Relaxed structures: GaAl3N4

Hydrostatic pressure was applied to GaAl3N4. The atoms and the lattice relaxed at each pressure.

GaAl3N4 (P-43m), relaxed in MS2 (VASP):
{"group": "P-43m", "cell": {"a": 4.389}, "sites": [["Al", "3c", 0, 0.5, 0.5], ["Ga", "1a", 0, 0, 0], ["N", "4e", 0.2553, 0.2553, 0.2553]]}

GaAl3N4 (P-43m), relaxed in PBEsol+D3 (SIESTA):
{"group": "P-43m", "cell": {"a": 4.399}, "sites": [["Al", "3c", 0, 0.5, 0.5], ["Ga", "1a", 0, 0, 0], ["N", "4e", 0.2555, 0.2555, 0.2555]]}

GaAl3N4 (P-43m), at 4 GPa, relaxed in PBEsol (Quantum ESPRESSO):
{"group": "P-43m", "cell": {"a": 4.381}, "sites": [["Al", "3c", 0, 0.5, 0.5], ["Ga", "1a", 0, 0, 0], ["N", "4e", 0.2553, 0.2553, 0.2553]]}

GaAl3N4 (P-43m), at 4 GPa, relaxed in MS2 (VASP):
{"group": "P-43m", "cell": {"a": 4.364}, "sites": [["Al", "3c", 0, 0.5, 0.5], ["Ga", "1a", 0, 0, 0], ["N", "4e", 0.2553, 0.2553, 0.2553]]}

GaAl3N4 (P-43m), at 4 GPa, relaxed in PBEsol+D3 (SIESTA):
{"group": "P-43m", "cell": {"a": 4.371}, "sites": [["Al", "3c", 0, 0.5, 0.5], ["Ga", "1a", 0, 0, 0], ["N", "4e", 0.2555, 0.2555, 0.2555]]}

GaAl3N4 (P-43m), at 8 GPa, relaxed in PBEsol (Quantum ESPRESSO):
{"group": "P-43m", "cell": {"a": 4.355}, "sites": [["Al", "3c", 0, 0.5, 0.5], ["Ga", "1a", 0, 0, 0], ["N", "4e", 0.2554, 0.2554, 0.2554]]}

GaAl3N4 (P-43m), at 8 GPa, relaxed in MS2 (VASP):
{"group": "P-43m", "cell": {"a": 4.34}, "sites": [["Al", "3c", 0, 0.5, 0.5], ["Ga", "1a", 0, 0, 0], ["N", "4e", 0.2553, 0.2553, 0.2553]]}

GaAl3N4 (P-43m), at 8 GPa, relaxed in PBEsol+D3 (SIESTA):
{"group": "P-43m", "cell": {"a": 4.346}, "sites": [["Al", "3c", 0, 0.5, 0.5], ["Ga", "1a", 0, 0, 0], ["N", "4e", 0.2555, 0.2555, 0.2555]]}

GaAl3N4 (P-43m), at 12 GPa, relaxed in PBEsol (Quantum ESPRESSO):
{"group": "P-43m", "cell": {"a": 4.33}, "sites": [["Al", "3c", 0, 0.5, 0.5], ["Ga", "1a", 0, 0, 0], ["N", "4e", 0.2554, 0.2554, 0.2554]]}

GaAl3N4 (P-43m), at 12 GPa, relaxed in MS2 (VASP):
{"group": "P-43m", "cell": {"a": 4.317}, "sites": [["Al", "3c", 0, 0.5, 0.5], ["Ga", "1a", 0, 0, 0], ["N", "4e", 0.2553, 0.2553, 0.2553]]}

GaAl3N4 (P-43m), at 12 GPa, relaxed in PBEsol+D3 (SIESTA):
{"group": "P-43m", "cell": {"a": 4.322}, "sites": [["Al", "3c", 0, 0.5, 0.5], ["Ga", "1a", 0, 0, 0], ["N", "4e", 0.2556, 0.2556, 0.2556]]}

GaAl3N4 (P-43m), at 16 GPa, relaxed in PBEsol (Quantum ESPRESSO):
{"group": "P-43m", "cell": {"a": 4.307}, "sites": [["Al", "3c", 0, 0.5, 0.5], ["Ga", "1a", 0, 0, 0], ["N", "4e", 0.2554, 0.2554, 0.2554]]}

GaAl3N4 (P-43m), at 16 GPa, relaxed in LDA (VASP):
{"group": "P-43m", "cell": {"a": 4.28}, "sites": [["Al", "3c", 0, 0.5, 0.5], ["Ga", "1a", 0, 0, 0], ["N", "4e", 0.2551, 0.2551, 0.2551]]}

GaAl3N4 (P-43m), at 16 GPa, relaxed in MS2 (VASP):
{"group": "P-43m", "cell": {"a": 4.295}, "sites": [["Al", "3c", 0, 0.5, 0.5], ["Ga", "1a", 0, 0, 0], ["N", "4e", 0.2554, 0.2554, 0.2554]]}

GaAl3N4 (P-43m), at 16 GPa, relaxed in PBEsol+D3 (SIESTA):
{"group": "P-43m", "cell": {"a": 4.3}, "sites": [["Al", "3c", 0, 0.5, 0.5], ["Ga", "1a", 0, 0, 0], ["N", "4e", 0.2556, 0.2556, 0.2556]]}
